Relaxed structures: La5Au

Films of La5Au with (110) faces were cut to different thicknesses. Each has the bulk's composition, and bare surfaces. The in-plane lattice was held at the bulk's, and all atoms relaxed.

La5Au (P4/mmm), relaxed in PBEsol (Quantum ESPRESSO):
{"group": "P4/mmm", "cell": {"a": 3.742, "c": 13.31}, "sites": [["Au", "1d", 0.5, 0.5, 0.5], ["La", "1a", 0, 0, 0], ["La", "2g", 0, 0, 0.3664], ["La", "2h", 0.5, 0.5, 0.1844]]}

The (110) surface of La5Au (P4/mmm), 5.3 Å film, relaxed in r2SCAN (VASP):
12
Lattice="13.6552 0 0 0 5.4092 0 0 0 15.6314" pbc="T T F"
La 0 2.705 6.385
La 5.08 2.705 6.379
La 8.575 2.705 6.379
La 2.52 0 6.74
La 11.136 0 6.74
Au 6.828 0 6.768
La 2.52 2.705 8.891
Au 6.828 2.705 8.864
La 11.136 2.705 8.891
La 0 0 9.247
La 5.08 0 9.253
La 8.575 0 9.253

The (110) surface of La5Au (P4/mmm), 5.3 Å film, relaxed in PBEsol (Quantum ESPRESSO):
12
Lattice="13.309 0 0 0 5.2921 0 0 0 15.6314" pbc="T T F"
La 0 2.646 6.432
La 4.904 2.646 6.382
La 8.405 2.646 6.382
La 2.456 0 6.728
La 10.853 0 6.728
Au 6.654 0 6.808
Au 6.654 2.646 8.824
La 2.456 2.646 8.904
La 10.853 2.646 8.904
La 0 0 9.199
La 4.904 0 9.25
La 8.405 0 9.25

The (110) surface of La5Au (P4/mmm), 7.9 Å film, relaxed in r2SCAN (VASP):
18
Lattice="13.6552 0 0 0 5.4092 0 0 0 18.2628" pbc="T T F"
La 5.087 2.705 6.495
La 8.568 2.705 6.495
Au 6.828 0 6.571
La 2.475 0 6.776
La 11.18 0 6.776
La 0 2.705 6.822
La 0 0 9.131
La 4.99 0 9.131
La 8.665 0 9.131
La 2.501 2.705 9.131
Au 6.828 2.705 9.131
La 11.154 2.705 9.131
La 0 2.705 11.441
La 2.475 0 11.487
La 11.18 0 11.487
Au 6.828 0 11.692
La 5.087 2.705 11.768
La 8.568 2.705 11.768

The (110) surface of La5Au (P4/mmm), 7.9 Å film, relaxed in PBEsol (Quantum ESPRESSO):
18
Lattice="13.309 0 0 0 5.2921 0 0 0 18.2628" pbc="T T F"
La 4.923 2.646 6.51
La 8.386 2.646 6.51
Au 6.654 0 6.607
La 2.419 0 6.817
La 10.889 0 6.817
La 0 2.646 6.869
La 0 0 9.131
La 4.857 0 9.131
La 8.452 0 9.131
La 2.47 2.646 9.131
Au 6.654 2.646 9.131
La 10.839 2.646 9.131
La 2.419 0 11.446
La 10.889 0 11.446
La 0 2.646 11.393
Au 6.654 0 11.656
La 4.923 2.646 11.753
La 8.386 2.646 11.753

The (110) surface of La5Au (P4/mmm), 10.5 Å film, relaxed in r2SCAN (VASP):
24
Lattice="13.6552 0 0 0 5.4092 0 0 0 20.8942" pbc="T T F"
La 5.078 2.705 6.397
La 8.577 2.705 6.397
Au 6.828 0 6.542
La 0 2.705 6.46
La 2.416 0 6.739
La 11.239 0 6.739
Au 6.828 2.705 8.931
La 5.027 0 9.135
La 8.629 0 9.135
La 2.607 2.705 9.079
La 11.048 2.705 9.079
La 0 0 9.209
La 0 2.705 11.685
La 2.607 0 11.815
La 11.048 0 11.815
La 5.027 2.705 11.76
La 8.629 2.705 11.76
Au 6.828 0 11.963
La 2.416 2.705 14.155
La 11.239 2.705 14.155
La 0 0 14.434
Au 6.828 2.705 14.352
La 5.078 0 14.497
La 8.577 0 14.497

The (110) surface of La5Au (P4/mmm), 10.5 Å film, relaxed in PBEsol (Quantum ESPRESSO):
24
Lattice="13.309 0 0 0 5.2921 0 0 0 20.8942" pbc="T T F"
La 4.913 2.646 6.409
La 8.396 2.646 6.409
Au 6.654 0 6.605
La 0 2.646 6.632
La 2.391 0 6.852
La 10.918 0 6.852
Au 6.654 2.646 8.91
La 4.899 0 9.17
La 8.41 0 9.17
La 2.504 2.646 9.151
La 10.805 2.646 9.151
La 0 0 9.312
La 0 2.646 11.583
La 2.504 0 11.743
La 10.805 0 11.743
La 4.899 2.646 11.724
La 8.41 2.646 11.724
Au 6.654 0 11.984
La 2.391 2.646 14.042
La 10.918 2.646 14.042
La 0 0 14.262
Au 6.654 2.646 14.29
La 4.913 0 14.486
La 8.396 0 14.486
